Relaxed structures: CdCoAl4O8

In CdCoAl4O8, every Cd atom was replaced by Mg, Fe or Ni. Each began in the structure of CdCoAl4O8, and the atoms and the lattice relaxed within its symmetry.

CdCoAl4O8 (F-43m), spin-polarized, relaxed in HSE06:
{"group": "F-43m", "cell": {"a": 8.239}, "sites": [["Al", "16e", 0.1255, 0.1255, 0.8745], ["Cd", "4b", 0, 0, 0.5], ["Co", "4c", 0.25, 0.25, 0.25], ["O", "16e", 0.1101, 0.1101, 0.1101], ["O", "16e", 0.1449, 0.1449, 0.6449]]}

MgCoAl4O8 (F-43m), spin-polarized, relaxed in r2SCAN:
{"group": "F-43m", "cell": {"a": 8.089}, "sites": [["Al", "16e", 0.1256, 0.1256, 0.8744], ["Co", "4c", 0.25, 0.25, 0.25], ["Mg", "4b", 0, 0, 0.5], ["O", "16e", 0.1106, 0.1106, 0.1106], ["O", "16e", 0.1387, 0.1387, 0.6387]]}

MgCoAl4O8 (F-43m), spin-polarized, relaxed in HSE06:
{"group": "F-43m", "cell": {"a": 8.087}, "sites": [["Al", "16e", 0.1255, 0.1255, 0.8745], ["Co", "4c", 0.25, 0.25, 0.25], ["Mg", "4b", 0, 0, 0.5], ["O", "16e", 0.1105, 0.1105, 0.1105], ["O", "16e", 0.1387, 0.1387, 0.6387]]}

FeCoAl4O8 (F-43m), spin-polarized, not the ground state, relaxed in PBEsol:
{"group": "F-43m", "cell": {"a": 8.109}, "sites": [["Al", "16e", 0.1248, 0.1248, 0.8752], ["Co", "4c", 0.25, 0.25, 0.25], ["Fe", "4b", 0, 0, 0.5], ["O", "16e", 0.1109, 0.1109, 0.1109], ["O", "16e", 0.1394, 0.1394, 0.6394]]}

CoNiAl4O8 (F-43m), spin-polarized, not the ground state, relaxed in PBEsol:
{"group": "F-43m", "cell": {"a": 8.08}, "sites": [["Al", "16e", 0.125, 0.125, 0.875], ["Co", "4c", 0.25, 0.25, 0.25], ["Ni", "4b", 0, 0, 0.5], ["O", "16e", 0.1112, 0.1112, 0.1112], ["O", "16e", 0.1388, 0.1388, 0.6388]]}

FeCoAl4O8 (F-43m), held on the lattice of CdCoAl4O8, spin-polarized, relaxed in r2SCAN:
{"group": "F-43m", "cell": {"a": 8.242}, "sites": [["Al", "16e", 0.1251, 0.1251, 0.8749], ["Co", "4c", 0.25, 0.25, 0.25], ["Fe", "4b", 0, 0, 0.5], ["O", "16e", 0.1101, 0.1101, 0.1101], ["O", "16e", 0.1405, 0.1405, 0.6405]]}

FeCoAl4O8 (F-43m), held on the lattice of CdCoAl4O8, spin-polarized, relaxed in PBEsol:
{"group": "F-43m", "cell": {"a": 8.242}, "sites": [["Al", "16e", 0.1248, 0.1248, 0.8752], ["Co", "4c", 0.25, 0.25, 0.25], ["Fe", "4b", 0, 0, 0.5], ["O", "16e", 0.1105, 0.1105, 0.1105], ["O", "16e", 0.1398, 0.1398, 0.6398]]}
